Relaxed structures: Sr2V2O7

In Sr2V2O7, a fraction x of the Sr atoms was replaced by Ba. Every composition used one cell of 11 atoms with 2 of these sites, and the atoms and the lattice relaxed.

Sr2V2O7 (C2/m), relaxed in rev-vdW-DF2 (VASP):
{"group": "C2/m", "cell": {"a": 7.633, "b": 9.702, "c": 5.012, "beta": 101.21}, "sites": [["O", "2c", 0, 0, 0.5], ["O", "4i", 0.1274, 0.5, 0.2875], ["O", "8j", 0.2422, 0.1443, 0.234], ["Sr", "4g", 0, 0.3002, 0], ["V", "4i", 0.2193, 0, 0.4182]]}

Sr2V2O7 (C2/m), relaxed in vdW-DF2 (VASP):
{"group": "C2/m", "cell": {"a": 7.76, "b": 9.904, "c": 5.119, "beta": 101.47}, "sites": [["O", "2c", 0, 0, 0.5], ["O", "4i", 0.1283, 0.5, 0.2908], ["O", "8j", 0.24, 0.1436, 0.2324], ["Sr", "4g", 0, 0.3019, 0], ["V", "4i", 0.2179, 0, 0.4161]]}

Sr2V2O7 (C2/m), relaxed in r2SCAN+D3(BJ) (our DFT code):
{"group": "C2/m", "cell": {"a": 7.597, "b": 9.629, "c": 4.972, "beta": 101.05}, "sites": [["O", "2c", 0, 0, 0.5], ["O", "4i", 0.1283, 0.5, 0.2873], ["O", "8j", 0.2426, 0.1441, 0.235], ["Sr", "4g", 0, 0.2994, 0], ["V", "4i", 0.2197, 0, 0.4191]]}

Sr2V2O7 (C2/m), relaxed in vdW-DF-C09 (SIESTA):
{"group": "C2/m", "cell": {"a": 7.629, "b": 9.466, "c": 4.952, "beta": 100.24}, "sites": [["O", "2c", 0, 0, 0.5], ["O", "4i", 0.1282, 0.5, 0.2773], ["O", "8j", 0.2479, 0.1476, 0.2419], ["Sr", "4g", 0, 0.2942, 0], ["V", "4i", 0.2226, 0, 0.4264]]}

BaSrV2O7 (C2), relaxed in PBEsol (our DFT code):
{"group": "C2", "cell": {"a": 7.76, "b": 9.856, "c": 4.99, "beta": 100.61}, "sites": [["Ba", "2a", 0, 0.2918, 0], ["O", "2b", 0, 0.029, 0.5], ["O", "4c", 0.1364, 0.4999, 0.2873], ["O", "4c", 0.2226, 0.8555, 0.248], ["O", "4c", 0.2447, 0.6352, 0.7707], ["Sr", "2a", 0, 0.6938, 0], ["V", "4c", 0.2145, 0.0021, 0.4216]]}

BaSrV2O7 (C2), relaxed in rev-vdW-DF2 (VASP):
{"group": "C2", "cell": {"a": 7.851, "b": 9.836, "c": 5.011, "beta": 100.21}, "sites": [["Ba", "2a", 0, 0.2871, 0], ["O", "2b", 0, 0.0328, 0.5], ["O", "4c", 0.1388, 0.498, 0.2804], ["O", "4c", 0.2234, 0.855, 0.2509], ["O", "4c", 0.2401, 0.6369, 0.7619], ["Sr", "2a", 0, 0.6954, 0], ["V", "4c", 0.2151, 0.0023, 0.4271]]}

BaSrV2O7 (C2), relaxed in vdW-DF2 (VASP):
{"group": "C2", "cell": {"a": 7.983, "b": 10.069, "c": 5.126, "beta": 100.43}, "sites": [["Ba", "2a", 0, 0.2894, 0], ["O", "2b", 0, 0.0345, 0.5], ["O", "4c", 0.1395, 0.4983, 0.2858], ["O", "4c", 0.2191, 0.8556, 0.2504], ["O", "4c", 0.2421, 0.6351, 0.766], ["Sr", "2a", 0, 0.6932, 0], ["V", "4c", 0.2134, 0.0024, 0.4241]]}

BaSrV2O7 (C2), relaxed in r2SCAN+D3(BJ) (our DFT code):
{"group": "C2", "cell": {"a": 7.822, "b": 9.796, "c": 4.973, "beta": 100.06}, "sites": [["Ba", "2a", 0, 0.2865, 0], ["O", "2b", 0, 0.0342, 0.5], ["O", "4c", 0.1403, 0.4985, 0.2806], ["O", "4c", 0.2223, 0.8553, 0.2531], ["O", "4c", 0.2398, 0.6356, 0.7622], ["Sr", "2a", 0, 0.6956, 0], ["V", "4c", 0.215, 0.0024, 0.4277]]}

BaSrV2O7 (C2), relaxed in vdW-DF-C09 (SIESTA):
{"group": "C2", "cell": {"a": 7.859, "b": 9.489, "c": 4.948, "beta": 98.92}, "sites": [["Ba", "2a", 0, 0.2741, 0], ["O", "2b", 0, 0.0373, 0.5], ["O", "4c", 0.1436, 0.495, 0.2606], ["O", "4c", 0.2291, 0.6432, 0.74], ["O", "4c", 0.2298, 0.8527, 0.2573], ["Sr", "2a", 0, 0.7017, 0], ["V", "4c", 0.2192, 0.0025, 0.4413]]}

Ba2V2O7 (C2/m), relaxed in rev-vdW-DF2 (VASP):
{"group": "C2/m", "cell": {"a": 8.023, "b": 10.029, "c": 5.051, "beta": 99.63}, "sites": [["Ba", "4g", 0, 0.2924, 0], ["O", "2c", 0, 0, 0.5], ["O", "4i", 0.1453, 0.5, 0.2742], ["O", "8j", 0.2459, 0.1392, 0.2548], ["V", "4i", 0.2156, 0, 0.4339]]}

Ba2V2O7 (C2/m), relaxed in vdW-DF2 (VASP):
{"group": "C2/m", "cell": {"a": 8.163, "b": 10.316, "c": 5.179, "beta": 99.95}, "sites": [["Ba", "4g", 0, 0.2959, 0], ["O", "2c", 0, 0, 0.5], ["O", "4i", 0.1454, 0.5, 0.2833], ["O", "8j", 0.2417, 0.1376, 0.2503], ["V", "4i", 0.2134, 0, 0.4287]]}

Ba2V2O7 (C2/m), relaxed in r2SCAN+D3(BJ) (our DFT code):
{"group": "C2/m", "cell": {"a": 8.003, "b": 10.002, "c": 5.023, "beta": 99.46}, "sites": [["Ba", "4g", 0, 0.2917, 0], ["O", "2c", 0, 0, 0.5], ["O", "4i", 0.1475, 0.5, 0.2737], ["O", "8j", 0.246, 0.1383, 0.257], ["V", "4i", 0.2155, 0, 0.4351]]}

Ba2V2O7 (C2/m), relaxed in vdW-DF-C09 (SIESTA):
{"group": "C2/m", "cell": {"a": 8.034, "b": 9.545, "c": 4.98, "beta": 98.08}, "sites": [["Ba", "4g", 0, 0.2777, 0], ["O", "2c", 0, 0, 0.5], ["O", "4i", 0.1524, 0.5, 0.2447], ["O", "8j", 0.2416, 0.3549, 0.7241], ["V", "4i", 0.2214, 0, 0.4543]]}
